Relaxed structures: IrAl

In IrAl, every Ir atom was replaced by Co or Ru. Each began in the structure of IrAl, and the atoms and the lattice relaxed within its symmetry.

CoAl (Pm-3m), held on the lattice of IrAl, spin-polarized, relaxed in PBE (VASP):
{"group": "Pm-3m", "cell": {"a": 3.016}, "sites": [["Al", "1a", 0, 0, 0], ["Co", "1b", 0.5, 0.5, 0.5]]}
